Relaxed structures: ScYO3

Films of ScYO3 with (100) faces were cut to different thicknesses. Each has the bulk's composition, and bare surfaces. Indices refer to the conventional cell of the ordered crystal (C2/m). The in-plane lattice was held at the bulk's, and all atoms relaxed.

The (100) surface of ScYO3 (C2/m), 5.8 Å film, relaxed in PBEsol (Quantum ESPRESSO):
10
Lattice="3.278 0 0 0 6.9882 0 0 0 18.4916" pbc="T T F"
O 1.639 0.06 7.079
Y 0 5.835 7.763
O 0 2.946 8.105
Sc 1.639 1.731 8.345
O 1.639 5.014 9.179
O 0 0.395 9.313
Sc 0 3.679 10.147
O 1.639 2.463 10.387
Y 1.639 6.562 10.729
O 0 5.349 11.412

The (100) surface of ScYO3 (C2/m), 11.6 Å film, relaxed in PBEsol (Quantum ESPRESSO):
20
Lattice="3.278 0 0 0 6.9882 0 0 0 24.3104" pbc="T T F"
O 1.639 6.737 7.107
Y 0 5.589 7.907
O 0 2.872 8.004
Sc 1.639 1.57 8.181
O 0 0.326 9.209
O 1.639 4.927 9.553
O 1.639 2.175 10.231
Sc 0 3.414 10.19
Y 1.639 6.917 10.804
O 0 3.931 12.102
O 0 6.887 12.208
Y 1.639 3.901 13.506
Sc 0 0.416 14.121
O 1.639 1.655 14.079
O 1.639 5.891 14.757
O 0 3.504 15.101
Sc 1.639 2.26 16.129
O 0 0.958 16.307
Y 0 5.229 16.404
O 1.639 4.081 17.204

The (100) surface of ScYO3 (C2/m), 17.5 Å film, relaxed in PBEsol (Quantum ESPRESSO):
30
Lattice="3.278 0 0 0 6.9882 0 0 0 30.1291" pbc="T T F"
O 1.639 6.777 7.103
Y 0 5.634 7.9
O 0 2.957 8.006
Sc 1.639 1.649 8.171
O 0 0.401 9.173
O 1.639 4.98 9.589
O 1.639 2.244 10.224
Sc 0 3.482 10.251
Y 1.639 6.98 10.756
O 0 6.777 12.113
O 0 3.819 12.225
Y 1.639 3.807 13.626
Sc 0 0.296 14.005
O 1.639 1.559 13.995
O 1.639 5.808 14.704
O 0 3.431 15.426
O 0 0.692 16.135
Sc 1.639 1.955 16.124
Y 0 5.433 16.504
O 1.639 5.42 17.904
O 1.639 2.462 18.016
Y 0 2.259 19.373
O 0 0.007 19.905
Sc 1.639 5.757 19.878
O 0 4.259 20.54
O 1.639 1.849 20.956
Sc 0 0.601 21.958
O 1.639 6.282 22.123
Y 1.639 3.605 22.229
O 0 2.462 23.026
